Trigonal LaB3C3 from first principles

The starting structure is that of LaB6 (Pm-3m), with 1/2 of the B replaced by C in one ordered arrangement.

We optimised the atoms and lattice with plane-wave PBEsol in VASP, keeping the symmetry. For comparison we relaxed it with the machine-learned potential PET-OMat-S, r2SCAN (our DFT code) and LDA (GPAW).

Computing times, on virtual CPUs of a shared Intel Xeon (Granite Rapids) server
Method | k-points | One run
PBEsol (VASP) | 10×10×10 | not given
LDA (GPAW) | 10×10×10 | 2.2 min on 2 CPUs
r2SCAN (our DFT code) | 10×10×10 | not given
PET-OMat-S | n/a | under 1 s on 1 CPU
One run is the wall time to compute the 7-atom cell from scratch, at fixed geometry with those k-points, plus any analysis of its bands, orbitals and charges, which differs between methods.

The density of states is a broadened average over interpolated bands, and can be 20% or more from the value at the Fermi level itself. The formation energy's elemental references include diamond-cubic C.

Formation energy (eV/atom): PBEsol gives −0.109, PET-OMat-S gives −0.122, r2SCAN gives −0.193, LDA gives −0.102
Volume per atom (Å³): PBEsol gives 9.81, PET-OMat-S gives 10.21, r2SCAN gives 10.04, LDA gives 9.58
Density of states at E_F (states/eV per atom): PBEsol gives 0.22, r2SCAN gives 0.17, LDA gives 0.22

It has no band gap in PBEsol.

At 0 K, PET-OMat-S finds it unstable, with imaginary vibration at the zone centre (down to 93i cm⁻¹).

The crystal is trigonal (R3m). Its primitive cell in JSON:
{"lattice_angstrom": [[3.0659, 1.7701, 2.1082], [-3.0659, 1.7701, 2.1082], [0.0, -3.5402, 2.1082]], "species": ["B", "B", "B", "C", "C", "C", "La"], "fractional": [[0.4474, 0.7869, 0.4474], [0.4474, 0.4474, 0.7869], [0.7869, 0.4474, 0.4474], [0.5743, 0.1444, 0.5743], [0.5743, 0.5743, 0.1444], [0.1444, 0.5743, 0.5743], [0.0252, 0.0252, 0.0252]]}